Relaxed structures: IrPt2Al4

In IrPt2Al4, every Ir atom was replaced by Co, Ni, Ru or Pd. Each began in the structure of IrPt2Al4, and the atoms and the lattice relaxed within its symmetry.

IrPt2Al4 (C2/m), relaxed in PBEsol (VASP):
{"group": "C2/m", "cell": {"a": 13.338, "b": 2.915, "c": 6.288, "beta": 118.02}, "sites": [["Al", "4i", 0.0902, 0, 0.4461], ["Al", "4i", 0.1295, 0.5, 0.9076], ["Ir", "2a", 0, 0, 0], ["Pt", "4i", 0.2442, 0, 0.2876]]}
